Relaxed structures: Cs2MoF5

One point defect at a time was put into Cs2MoF5: F vacancy (6-fold site); F vacancy (5-fold site); Cs interstitial. The perfect cell has 32 atoms. Its lattice was held, and the atoms relaxed.

A neutral F vacancy (6-fold site) in Cs2MoF5 (P4/mmm), 32-atom cell, spin-polarized, relaxed in r2SCAN (VASP) (doubtful):
{"group": "P4mm", "cell": {"a": 9.388, "c": 8.301}, "sites": [["Cs", "4d", 0.2326, 0.2326, 0.2493], ["Cs", "4d", 0.2716, 0.2716, 0.7518], ["F", "1a", 0, 0, 0.2494], ["F", "1a", 0, 0, 0.7495], ["F", "1b", 0.5, 0.5, 0.8048], ["F", "4e", 0, 0.2181, 0.511], ["F", "4e", 0, 0.2182, 0.9876], ["F", "4f", 0.2898, 0.5, 0.0594], ["F", "4f", 0.2926, 0.5, 0.4335], ["Mo", "1a", 0, 0, 0.5054], ["Mo", "1a", 0, 0, 0.9936], ["Mo", "1b", 0.5, 0.5, 0.1035], ["Mo", "1b", 0.5, 0.5, 0.3731]]}

A neutral F vacancy (6-fold site) in Cs2MoF5 (P4/mmm), 32-atom cell, spin-polarized, relaxed in PBEsol (GPAW):
{"group": "P4mm", "cell": {"a": 9.318, "c": 8.201}, "sites": [["Cs", "4d", 0.2327, 0.2327, 0.2498], ["Cs", "4d", 0.2731, 0.2731, 0.7505], ["F", "1a", 0, 0, 0.2497], ["F", "1a", 0, 0, 0.7497], ["F", "1b", 0.5, 0.5, 0.7597], ["F", "4e", 0, 0.2184, 0.5105], ["F", "4e", 0, 0.2185, 0.9889], ["F", "4f", 0.291, 0.5, 0.0615], ["F", "4f", 0.2914, 0.5, 0.4375], ["Mo", "1a", 0, 0, 0.5052], ["Mo", "1a", 0, 0, 0.9942], ["Mo", "1b", 0.5, 0.5, 0.1122], ["Mo", "1b", 0.5, 0.5, 0.3843]]}

A neutral F vacancy (5-fold site) in Cs2MoF5 (P4/mmm), 32-atom cell, spin-polarized, relaxed in r2SCAN (VASP):
31
Lattice="0 0 -8.3013 6.6386 6.6386 0 6.6386 -6.6386 0" pbc="T T T"
Cs 9.986 -0.034 -6.252
Cs 6.605 3.347 -6.252
Cs 6.563 -3.304 -6.195
Cs 3.335 -0.075 -6.195
F 0.035 0.035 -6.217
F 6.628 -0.01 -6.226
F 5.202 -5.177 -4.151
F 5.188 -1.45 -4.151
F 8.079 -1.451 -4.151
F 1.462 -1.436 -4.151
Mo 0.018 0.018 -4.151
Mo 6.644 0.005 -4.151
F 5.188 1.441 -4.151
F 8.084 1.445 -4.151
F 1.465 1.465 -4.151
F 5.209 5.209 -4.151
Cs 6.563 -3.304 -2.107
Cs 3.335 -0.075 -2.107
F 0.035 0.035 -2.084
F 6.628 -0.01 -2.075
Cs 9.986 -0.034 -2.049
Cs 6.605 3.347 -2.049
F 5.223 -5.142 0
F 5.174 -1.464 0
F 8.054 -1.481 0
F 1.497 -1.416 0
Mo 6.624 -0.015 0
Mo 0.074 0.074 0
F 5.158 1.415 0
F 8.067 1.428 0
F 5.159 5.159 0

A neutral F vacancy (5-fold site) in Cs2MoF5 (P4/mmm), 32-atom cell, spin-polarized, relaxed in PBEsol (GPAW):
31
Lattice="0 0 -8.2006 6.589 6.589 0 6.589 -6.589 0" pbc="T T T"
F 6.577 -0.012 -6.151
Cs 9.908 -0.033 -6.174
Cs 6.556 3.319 -6.174
Cs 6.525 -3.282 -6.123
Cs 3.307 -0.064 -6.123
F 0.041 0.041 -6.144
F 5.163 -5.135 -4.1
F 1.454 -1.426 -4.1
F 5.144 -1.445 -4.1
F 8.02 -1.443 -4.1
Mo 0.02 0.02 -4.1
Mo 6.589 0 -4.1
F 5.146 1.431 -4.1
F 8.021 1.432 -4.1
F 1.457 1.457 -4.1
F 5.17 5.17 -4.1
Cs 6.525 -3.282 -2.078
Cs 3.307 -0.064 -2.078
F 0.041 0.041 -2.056
F 6.577 -0.012 -2.05
Cs 9.908 -0.033 -2.027
Cs 6.556 3.319 -2.027
F 5.184 -5.107 0
F 5.132 -1.457 0
F 7.997 -1.47 0
F 1.482 -1.405 0
Mo 6.572 -0.017 0
Mo 0.069 0.069 0
F 5.119 1.408 0
F 8.008 1.419 0
F 5.121 5.121 0

A neutral Cs interstitial in Cs2MoF5 (P4/mmm), 32-atom cell, spin-polarized, relaxed in r2SCAN (VASP):
{"group": "P-4m2", "cell": {"a": 9.388, "c": 8.301}, "sites": [["Cs", "1c", 0.5, 0.5, 0.5], ["Cs", "4h", 0.2511, 0.2511, 0], ["Cs", "4i", 0.2201, 0.2201, 0.5], ["F", "2g", 0, 0.5, 0.4994], ["F", "2g", 0, 0.5, 0.9989], ["F", "4j", 0, 0.2786, 0.7517], ["F", "4j", 0, 0.28, 0.2475], ["F", "4k", 0.221, 0.5, 0.7375], ["F", "4k", 0.2231, 0.5, 0.2627], ["Mo", "2g", 0, 0.5, 0.2505], ["Mo", "2g", 0, 0.5, 0.7481]]}

A neutral Cs interstitial in Cs2MoF5 (P4/mmm), 32-atom cell, spin-polarized, relaxed in PBEsol (GPAW):
{"group": "P-4m2", "cell": {"a": 9.318, "c": 8.201}, "sites": [["Cs", "1c", 0.5, 0.5, 0.5], ["Cs", "4h", 0.251, 0.251, 0], ["Cs", "4i", 0.2212, 0.2212, 0.5], ["F", "2g", 0, 0.5, 0.4996], ["F", "2g", 0, 0.5, 0.9995], ["F", "4j", 0, 0.2778, 0.7513], ["F", "4j", 0, 0.2797, 0.2481], ["F", "4k", 0.2214, 0.5, 0.7384], ["F", "4k", 0.2235, 0.5, 0.2623], ["Mo", "2g", 0, 0.5, 0.2509], ["Mo", "2g", 0, 0.5, 0.7485]]}
